Pt2AuCu5 (I4/mmm)

The starting structure is a calculated one from the Alexandria database (agm005833505).

We optimised the atoms and lattice with plane-wave r2SCAN, keeping the symmetry. For comparison we relaxed it with the hybrid HSE06 and PBEsol.

Computing times, on virtual CPUs of a shared Intel Xeon server
Method | k-points | One run
r2SCAN | 9×9×9 | 1.7 min on 1 CPU
PBEsol | 9×9×9 | 97 s on 1 CPU
r2SCAN+SOC | 9×9×9 | 2.5 min on 2 CPUs
HSE12 | 7×7×7 | 73 s on 8 CPUs
HSE06 | 7×7×7 | 65 s on 8 CPUs
One run is the wall time to compute the 8-atom cell from scratch, at fixed geometry with those k-points, plus any analysis of its bands, orbitals and charges, which differs between methods.

The resistivity is only the part that phonons cause in a perfect, ordered crystal, by the Boltzmann equation with harmonic phonons and no thermal expansion. In tests, half of 74 compounds measured 1.1 to 2 times r2SCAN's value, or 1.2 to 2.1 times PBEsol's, in part from their defects. A quarter measured more, carbides often several times as much, and a few about a third less than was computed. Spin-orbit coupling is left out, and can matter with Au or Pt: in tests with Ta, W, Re, Ir and Pt, leaving it out put the resistivity 4 to 36% low. The mean over directions is the inverse of the mean conductivity, and is near a polycrystal's value. HSE06 tends to make a metal's bands too wide and its moments too large, so a GGA is often nearer to measurement. The density of states is a broadened average over interpolated bands, and can be 20% or more from the value at the Fermi level itself.

The crystal is tetragonal (I4/mmm). Its primitive cell in POSCAR format:
Pt2AuCu5
1.0
-2.7323 2.7323 3.5652
2.7323 -2.7323 3.5652
2.7323 2.7323 -3.5652
Cu Pt Au
5 2 1
Direct
0 0 0
0.5 0.5 0.5
0.5 0 0
0 0 0.5
0 0.5 0
0.5 0 0.5
0 0.5 0.5
0.5 0.5 0

Property | r2SCAN | HSE06 | PBEsol
Formation energy (eV/atom) | −0.119 | −0.163 | −0.095
Volume per atom (Å³) | 13.31 | 13.56 | 13.09
Resistivity from phonons at 300 K (mean over directions), in μΩ cm | 3.16 | n/a | 3.20
Bulk modulus (GPa) | n/a | n/a | 198
Density of states at E_F (states/eV per atom) | 0.32 | 0.22 | 0.37
Shear modulus (GPa) | n/a | n/a | 62

It has no band gap in r2SCAN. It has none in HSE12 or HSE06 either.

At 0 K, r2SCAN finds no imaginary vibration in a supercell of 64 atoms.